Trigonal TlPO3 from first principles

TlPO3 was derived from AgNO3 (R3m) by replacing N by P, then replacing Ag by In, then replacing In by Tl.

VASP relaxed the cell in PBEsol, with PBE PAW potentials (O, P, Tl_d), a 520 eV cutoff, Gaussian smearing of 0.1 eV. That geometry also served for the hybrid HSE06@PBE (GPAW) and r2SCAN (VASP). A copy was also relaxed with the machine-learned potential MACE-MPA-0.

Computing times, on virtual CPUs of a shared server
Method | k-points | One run
PBEsol (VASP) | 10×10×10 | not given
r2SCAN (VASP) | 10×10×10 | not given
HSE06@PBE (GPAW) | 6×6×6 | 5.2 min on 4 CPUs
MACE-MPA-0 | n/a | under 1 s on 1 CPU
One run is the wall time to compute the 5-atom cell from scratch, at fixed geometry with those k-points, plus any analysis of its bands, orbitals and charges, which differs between methods.

Spin-orbit coupling is left out of the properties listed below, though the crystal holds Tl. The formation energy's elemental references include orthorhombic P.

Property | Method and value
Band gap (eV) | PBEsol gives 3.29, HSE06@PBE gives 4.47, r2SCAN gives 3.78
Formation energy (eV/atom) | PBEsol gives −1.616, MACE-MPA-0 gives −1.784
Volume per atom (Å³) | PBEsol gives 16.95, MACE-MPA-0 gives 21.68
Bulk modulus (GPa) | MACE-MPA-0 gives 11
Harmonic-mean electron mass (m_e) | PBEsol gives 0.544, r2SCAN gives 0.548
Harmonic-mean hole mass (m_e) | PBEsol gives 1.07, r2SCAN gives 1.13

In PBEsol the gap is direct; the valence edge is mainly O p and Tl s.

At 0 K, MACE-MPA-0 finds it unstable, with imaginary vibration at the zone centre (down to 30i cm⁻¹).

The crystal is trigonal (R3m). Its primitive cell in extended XYZ format, in Å:
5
Lattice="2.9765 2.7608 1.7185 0 2.7608 -3.4369 -2.9765 2.7608 1.7185" pbc="T T T"
P 0 4.717 0
O -1.294 4.759 0.747
O 1.294 4.759 0.747
O 0 4.759 -1.494
Tl 0 0.067 0

P has 3 O at 1.49 Å.